Ru2PdCu (P4mm)

This crystal was built from Ru2PtCu (P4mm; itself made from Pt by substitution) by replacing Pt by Pd.

Structure relaxed by PBEsol in a DFT program. Relaxed separately: the machine-learned potential MACE-MPA-0.

Computing times, on virtual CPUs of a shared Intel Xeon (Granite Rapids) server
Method | k-points | One run
PBEsol | 14×14×5 | 67 s on 1 CPU
r2SCAN | 14×14×5 | 55 s on 1 CPU
MACE-MPA-0 | n/a | under 1 s on 1 CPU
One run is the wall time to compute the 4-atom cell from scratch, at fixed geometry with those k-points, plus any analysis of its bands, orbitals and charges, which differs between methods.

The plasma energy is the unscreened one, from the bands' slopes on the Fermi surface, which was sampled on a fine grid of its own, and not on the k-mesh. It is not the plasmon's energy, which is shifted by transitions between bands. Among metals that have been measured, Drude fits to optical data mostly come within 10% of such values for simple and noble metals. They are up to about 40% lower for transition metals and their compounds, and lower still for strongly correlated ones. The mean over directions is a root mean square. The resistivity is only the part that phonons cause in a perfect, ordered crystal, by the Boltzmann equation with harmonic phonons and no thermal expansion. In tests, half of 39 compounds measured 1.2 to 2 times PBEsol's, in part from their defects. A third measured more, carbides often several times as much, and a few somewhat less. The mean over directions is the inverse of the mean conductivity, and is near a polycrystal's value.

data_Ru2PdCu
_symmetry_space_group_name_H-M 'P4mm'
_symmetry_Int_Tables_number 99
_cell_length_a 2.694
_cell_length_b 2.694
_cell_length_c 7.307
_cell_angle_alpha 90
_cell_angle_beta 90
_cell_angle_gamma 90
loop_
_atom_site_label
_atom_site_fract_x
_atom_site_fract_y
_atom_site_fract_z
Cu1 0.5 0.5 0.7468
Ru1 0.5 0.5 0.264
Ru2 0 0 0.4966
Pd1 0 0 0.9925

Property | PBEsol | MACE-MPA-0
Formation energy (eV/atom) | 0.100 | 0.104
Volume per atom (Å³) | 13.26 | 13.88
Resistivity from phonons at 300 K (mean over directions), in μΩ cm | 12.4 | n/a
Drude plasma energy (mean over directions), in eV | 6.11 | n/a

It has no band gap in PBEsol, and the states at the Fermi level are mainly Ru d.

At 0 K, PBEsol finds no imaginary vibration in a supercell of 128 atoms. In PBEsol it is unstable against its elements.